Computed properties of Sn2Hg4Se5Te (P3m1)

This crystal was built from Mg2Cd4Se5Te (P3m1; itself made from CdSe by substitution) by replacing Cd by Hg, then replacing Mg by Sn.

The geometry is from r2SCAN (our DFT code, 500 eV cutoff) under symmetry constraints. Values from PBEsol (our DFT code) and the machine-learned potential PET-OMAD-S follow a separate relaxation.

Computing times, on virtual CPUs of a shared AMD EPYC server
Method | k-points | One run
r2SCAN (our DFT code) | 9×9×2 | 2.4 min on 1 CPU
PBEsol (our DFT code) | 9×9×2 | 2.3 min on 1 CPU
MS2 (VASP) | 9×9×2 | not given
HSE06 (VASP) | 5×5×1 | not given
HSE12s (VASP) | 5×5×1 | not given
PET-OMAD-S | n/a | under 1 s on 1 CPU
One run is the wall time to compute the 12-atom cell from scratch, at fixed geometry with those k-points, plus any analysis of its bands, orbitals and charges, which differs between methods.

The cell's proportions changed by 25% as it relaxed. The density of states is a broadened average over interpolated bands, and can be 20% or more from the value at the Fermi level itself.

data_Sn2Hg4Se5Te
_symmetry_space_group_name_H-M 'P3m1'
_symmetry_Int_Tables_number 156
_cell_length_a 4.752
_cell_length_b 4.752
_cell_length_c 19.362
_cell_angle_alpha 90
_cell_angle_beta 90
_cell_angle_gamma 120
loop_
_atom_site_label
_atom_site_fract_x
_atom_site_fract_y
_atom_site_fract_z
Sn1 0.3333 0.6667 0.137
Sn2 0 0 0.6553
Se1 0 0 0.1333
Se2 0.3333 0.6667 0.648
Se3 0 0 0.4772
Se4 0.3333 0.6667 0.9649
Se5 0 0 0.7969
Hg1 0 0 0.3352
Hg2 0.3333 0.6667 0.5022
Hg3 0.3333 0.6667 0.8222
Hg4 0 0 0.9865
Te1 0.3333 0.6667 0.2931

Property | r2SCAN | PBEsol | PET-OMAD-S
Formation energy (eV/atom) | −0.183 | −0.160 | −0.157
Volume per atom (Å³) | 31.56 | 30.22 | 30.63
Bulk modulus (GPa) | n/a | 37 | 30
Density of states within 0.4 eV of E_F (states/eV per atom) | 0.17 | 0.17 | n/a
Highest phonon at Γ (cm⁻¹) | 177 | 180 | 175

It has no band gap in r2SCAN. SG4 in the program VASP has no result, as its relaxation didn't settle in 14 steps.

At 0 K, r2SCAN finds no imaginary vibration at the zone centre, though PET-OMAD-S finds a vibration that is very soft or unstable.